Monoclinic MgZn3Ag2F10 from first principles

This crystal was derived from Mg2AgF5 (Cmcm) by replacing 75% of the Mg by Zn in an ordered pattern.

Method
HSE06: hybrid DFT (our DFT code), gave the structure
r2SCAN: meta-GGA DFT (our DFT code), relaxed for itself
PET-MAD-S 1.6: machine-learned potential, relaxed for itself

Computing times, on virtual CPUs of a shared AMD EPYC server
Method | k-points | One run
HSE06 (our DFT code) | 7×7×3 | 2.7 min on 6 CPUs
r2SCAN (our DFT code) | 7×7×3 | 2.9 min on 1 CPU
mBJ (VASP) | 7×7×3 | not given
N12-SX (VASP) | 4×4×2 | not given
PET-MAD-S 1.6 | n/a | under 1 s on 1 CPU
One run is the wall time to compute the 16-atom cell from scratch, at fixed geometry with those k-points, plus any analysis of its bands, orbitals and charges, which differs between methods.

Structure
The crystal is monoclinic (Cm). Its primitive cell in fractional coordinates:
a, b, c = 5.623, 5.623, 10.186 Å; α, β, γ = 90.22°, 89.78°, 139°
F 0.6905 0.3095 0.2459
F 0.3098 0.6902 0.7524
F 0.8233 0.1767 0.5342
F 0.1783 0.8217 0.465
F 0.1723 0.8277 0.0361
F 0.8178 0.1822 0.9713
F 0.5458 0.4542 0.6132
F 0.4554 0.5446 0.3852
F 0.4589 0.5411 0.1131
F 0.5463 0.4537 0.8871
Mg 0.6407 0.3593 0.0587
Zn 0.3597 0.6403 0.9414
Zn 0.3603 0.6397 0.5617
Zn 0.6413 0.3587 0.4357
Ag 0.9224 0.0776 0.2495
Ag 0.0773 0.9227 0.7496

Properties
Property | HSE06 | r2SCAN | PET-MAD-S 1.6
Band gap (eV) | 3.68 | 2.07 | n/a
Formation energy (eV/atom) | −2.348 | −2.433 | −2.458
Volume per atom (Å³) | 13.21 | 12.74 | 12.71
Bulk modulus (GPa) | n/a | n/a | 71
Harmonic-mean electron mass (m_e) | n/a | 0.493 | n/a
Shear modulus (GPa) | n/a | n/a | 22

In HSE06 the gap is direct.

Stability
At 0 K, PBEsol in our DFT code finds no imaginary vibration at the zone centre.